Relaxed structures: BN

Biaxial strain was applied to BN in the (10-10) plane. Positive strain is tensile. The atoms and the rest of the lattice relaxed, so that the only stress is the imposed one.

BN (P63mc), +0.5% biaxial strain in the (10-10) plane, relaxed in PBEsol (Quantum ESPRESSO):
{"group": "Cmc2_1", "cell": {"a": 2.555, "b": 4.399, "c": 4.226}, "sites": [["B", "4a", 0, 0.3334, 0.5003], ["N", "4a", 0, 0.3331, 0.8747]]}

BN (P63mc), +0.5% biaxial strain in the (10-10) plane, relaxed in LDA (CP2K):
{"group": "Cmc2_1", "cell": {"a": 2.538, "b": 4.369, "c": 4.2}, "sites": [["B", "4a", 0, 0.3334, 0.9997], ["N", "4a", 0, 0.3331, 0.6253]]}

BN (P63mc), +1% biaxial strain in the (10-10) plane, relaxed in LDA (CP2K):
{"group": "Cmc2_1", "cell": {"a": 2.55, "b": 4.365, "c": 4.22}, "sites": [["B", "4a", 0, 0.3334, 0.9998], ["N", "4a", 0, 0.3328, 0.6252]]}

BN (P63mc), +1.5% biaxial strain in the (10-10) plane, relaxed in PBEsol (Quantum ESPRESSO):
{"group": "Cmc2_1", "cell": {"a": 2.58, "b": 4.39, "c": 4.268}, "sites": [["B", "4a", 0, 0.3334, 0.9998], ["N", "4a", 0, 0.3326, 0.6252]]}

BN (P63mc), +1.5% biaxial strain in the (10-10) plane, relaxed in LDA (CP2K):
{"group": "Cmc2_1", "cell": {"a": 2.563, "b": 4.361, "c": 4.241}, "sites": [["B", "4a", 0, 0.3334, 0.9998], ["N", "4a", 0, 0.3326, 0.6252]]}

BN (P63mc), +1.5% biaxial strain in the (10-10) plane, other dimensions held, relaxed in PBEsol (Quantum ESPRESSO):
{"group": "Cmc2_1", "cell": {"a": 2.58, "b": 4.403, "c": 4.268}, "sites": [["B", "4a", 0, 0.3334, 0.9999], ["N", "4a", 0, 0.3327, 0.6251]]}

BN (P63mc), +1.5% biaxial strain in the (10-10) plane, other dimensions held, relaxed in LDA (CP2K):
{"group": "Cmc2_1", "cell": {"a": 2.563, "b": 4.373, "c": 4.241}, "sites": [["B", "4a", 0, 0.3334, 0.9998], ["N", "4a", 0, 0.3327, 0.6252]]}
